Relaxed structures: LaS

In LaS, every S atom was replaced by N, Se or Te. Each began in the structure of LaS, and the atoms and the lattice relaxed within its symmetry.

LaSe (Fm-3m), held on the lattice of LaS, relaxed in PBE (VASP):
{"group": "Fm-3m", "cell": {"a": 5.878}, "sites": [["La", "4a", 0, 0, 0], ["Se", "4b", 0, 0, 0.5]]}
